Relaxed structures: Sn2S2TeSe

One point defect at a time was put into Sn2S2TeSe: Sn-on-Te antisite (site 2 of 2); Se vacancy (site 2 of 2); Sn vacancy (site 4 of 4). The perfect cell has 36 atoms. Its lattice was held, and the atoms relaxed.

Sn2S2TeSe (P3m1), relaxed in PBE+D3(BJ):
{"group": "P3m1", "cell": {"a": 3.797, "c": 24.253}, "sites": [["S", "1c", "2/3", "1/3", 0.1844], ["S", "1c", "2/3", "1/3", 0.4455], ["S", "1c", "2/3", "1/3", 0.6863], ["S", "1c", "2/3", "1/3", 0.9262], ["Se", "1b", "1/3", "2/3", 0.5716], ["Se", "1b", "1/3", "2/3", 0.812], ["Sn", "1a", 0, 0, 0.2447], ["Sn", "1a", 0, 0, 0.506], ["Sn", "1a", 0, 0, 0.7461], ["Sn", "1a", 0, 0, 0.9859], ["Te", "1b", "1/3", "2/3", 0.0664], ["Te", "1b", "1/3", "2/3", 0.3248]]}

A neutral Sn-on-Te antisite (site 2 of 2) in Sn2S2TeSe (P3m1), 36-atom cell, relaxed in PBE+D3(BJ):
36
Lattice="0 6.5763 0 -5.6952 -3.2882 0 0 0 24.2533" pbc="T T T"
Te -3.808 -2.188 1.536
Te -1.917 1.104 1.54
Te -0.018 4.394 1.54
S -5.661 -1.118 4.328
S -3.782 2.037 4.357
S -1.759 5.542 4.355
Sn -1.867 3.268 5.599
Sn -3.74 -0.082 5.901
Sn -5.599 3.277 5.897
Te -1.918 1.237 8.029
Te -0.133 4.334 8.029
Sn -3.108 3.987 8.454
S -1.965 -1.102 10.81
S -0.04 2.216 10.808
S -3.824 2.254 10.81
Sn -3.851 -0.006 12.298
Sn -0.021 0.051 12.298
Sn -1.938 3.312 12.337
Se -3.844 -2.164 13.92
Se -1.948 1.106 13.886
Se -0.033 4.423 13.886
S -1.935 -1.076 16.643
S -3.833 2.212 16.643
S -0.043 2.216 16.642
Sn -3.834 0.021 18.093
Sn -0.038 0.02 18.093
Sn -1.935 3.308 18.096
Se -3.835 -2.171 19.689
Se -1.935 1.115 19.691
Se -0.035 4.405 19.691
S -1.925 -1.087 22.404
S -3.819 2.208 22.404
S -0.02 2.202 22.403
Sn -3.817 0.011 23.853
Sn -0.021 0.009 23.852
Sn -1.916 3.296 23.851

A neutral Se vacancy (site 2 of 2) in Sn2S2TeSe (P3m1), 36-atom cell, relaxed in PBE+D3(BJ):
35
Lattice="0 6.5763 0 -5.6952 -3.2882 0 0 0 24.2533" pbc="T T T"
Te -3.988 -2.292 1.631
Te -2.155 0.997 1.611
Te -0.224 4.227 1.611
S -1.958 -1.12 4.461
S -0.073 2.148 4.462
S -3.88 2.167 4.462
Sn -3.862 -0.026 5.921
Sn -0.066 -0.027 5.939
Sn -1.963 3.261 5.921
Te -3.839 -2.206 7.868
Te -1.95 1.083 7.869
Te -0.046 4.362 7.869
S -5.53 -0.987 10.796
S -1.737 -0.992 10.788
S -3.629 2.296 10.796
Sn -5.526 -3.18 12.253
Sn -3.624 0.111 12.261
Sn -1.725 3.398 12.261
Se -3.613 -2.076 13.847
Se -5.523 1.222 13.854
Se -1.712 1.198 13.854
S -5.48 -1.05 16.572
S -3.658 2.372 16.572
S -1.746 -0.997 16.957
Sn -3.773 0.273 17.9
Sn -1.659 3.188 17.9
Sn -5.538 -3.187 18.634
Se -5.688 0.754 19.769
Se -2.2 1.289 19.769
S -2.121 -1.214 22.446
S -0.223 2.009 22.48
S -4.076 2.106 22.48
Sn -4.026 -0.132 23.892
Sn -2.136 3.172 23.892
Sn -0.236 -0.126 23.979

A neutral Sn vacancy (site 4 of 4) in Sn2S2TeSe (P3m1), 36-atom cell, relaxed in PBE+D3(BJ):
35
Lattice="0 6.5763 0 -5.6952 -3.2882 0 0 0 24.2533" pbc="T T T"
Te -4.803 -2.77 1.599
Te -5.308 1.029 1.686
Te -1.766 1.47 1.686
S -1.73 -0.995 4.537
S -5.514 -0.968 4.593
S -3.598 2.29 4.593
Sn -5.525 -3.187 5.993
Sn -3.607 0.104 6.048
Sn -1.717 3.406 6.048
Te -3.652 -2.105 7.959
Te -5.527 1.225 7.964
Te -1.706 1.182 7.964
S -5.632 -1.051 10.837
S -1.838 -1.058 10.841
S -3.729 2.229 10.837
Sn -5.638 -3.252 12.297
Sn -3.74 0.036 12.304
Sn -1.841 3.325 12.304
Se -3.752 -2.163 13.887
Se -5.644 1.131 13.888
Se -1.845 1.127 13.888
S -1.934 -1.113 16.565
S -3.813 2.184 16.579
S -0.018 2.187 16.579
Sn -3.828 -0.018 18.03
Sn -0.033 -0.016 18.015
Sn -1.932 3.275 18.03
Se -3.829 -2.207 19.627
Se -1.928 1.055 19.607
Se -0.053 4.385 19.607
S -4.067 2.013 22.228
S -0.293 2.053 22.228
S -2.085 -1.2 23.146
Sn -4.262 -0.095 23.482
Sn -2.216 2.938 23.482
